Relaxed structures: La2GaScO6

In La2GaScO6 at 10 GPa, every La atom was replaced by Ce, Nd or Lu. Each began in the structure of La2GaScO6, and the atoms and the lattice relaxed at 10 GPa within its symmetry.

Ce2GaScO6 (P4/mmm), at 10 GPa, spin-polarized, relaxed in LDA (VASP):
{"group": "P4/mmm", "cell": {"a": 3.857, "c": 7.599}, "sites": [["Ce", "2h", 0.5, 0.5, 0.2442], ["Ga", "1a", 0, 0, 0], ["O", "2e", 0, 0.5, 0.5], ["O", "2f", 0, 0.5, 0], ["O", "2g", 0, 0, 0.241], ["Sc", "1b", 0, 0, 0.5]]}

Nd2GaScO6 (P4/mmm), at 10 GPa, spin-polarized, relaxed in LDA (VASP):
{"group": "P4/mmm", "cell": {"a": 3.84, "c": 7.572}, "sites": [["Ga", "1a", 0, 0, 0], ["Nd", "2h", 0.5, 0.5, 0.2442], ["O", "2e", 0, 0.5, 0.5], ["O", "2f", 0, 0.5, 0], ["O", "2g", 0, 0, 0.2409], ["Sc", "1b", 0, 0, 0.5]]}

Lu2GaScO6 (P4/mmm), at 10 GPa, relaxed in LDA (VASP):
{"group": "P4/mmm", "cell": {"a": 3.783, "c": 7.461}, "sites": [["Ga", "1a", 0, 0, 0], ["Lu", "2h", 0.5, 0.5, 0.2425], ["O", "2e", 0, 0.5, 0.5], ["O", "2f", 0, 0.5, 0], ["O", "2g", 0, 0, 0.2408], ["Sc", "1b", 0, 0, 0.5]]}
